Crystal record: Mo4RuCo (R-3m)

The starting structure is that of CoSi2 (Fm-3m), with half of the Co replaced by Ru and Si replaced by Mo in one ordered arrangement.

Method
PBEsol: plane-wave DFT (VASP), gave the structure
PET-OMat-S: machine-learned potential, relaxed for itself

Computing times, on virtual CPUs of a shared server
Method | k-points | One run
PBEsol (VASP) | 12×12×12 | 3.3 min on 2 CPUs
r2SCAN (VASP) | 12×12×12 | 6.9 min on 8 CPUs
PET-OMat-S | n/a | under 1 s on 1 CPU
One run is the wall time to compute the 6-atom cell from scratch, at fixed geometry with those k-points, plus any analysis of its bands, orbitals and charges, which differs between methods.

A machine-learned potential finds that this structure, once disturbed, distorts and gains at least 439 meV per atom. The density of states is a broadened average over interpolated bands, and can be 20% or more from the value at the Fermi level itself. The properties listed below are for a state with no moment on Co.

Properties
Formation energy (eV/atom): PBEsol gives 0.712, PET-OMat-S gives 0.618
Volume per atom (Å³): PBEsol gives 15.91, PET-OMat-S gives 16.43
Bulk modulus (GPa): PET-OMat-S gives 203
Density of states at E_F (states/eV per atom): PBEsol gives 1.40

It has no band gap in PBEsol, and the states at the Fermi level are mainly Mo d and Co d.

Stability
At 0 K, PET-OMat-S finds it unstable, with imaginary vibration in a supercell of 24 atoms (down to 27i cm⁻¹). In PBEsol it is unstable against its elements.

Structure
data_Mo4RuCo
_symmetry_space_group_name_H-M 'R-3m'
_symmetry_Int_Tables_number 166
_cell_length_a 3.687
_cell_length_b 3.687
_cell_length_c 24.318
_cell_angle_alpha 90
_cell_angle_beta 90
_cell_angle_gamma 120
loop_
_atom_site_label
_atom_site_fract_x
_atom_site_fract_y
_atom_site_fract_z
Co1 0 0 0
Mo1 0 0 0.1113
Mo2 0 0 0.3807
Ru1 0 0 0.5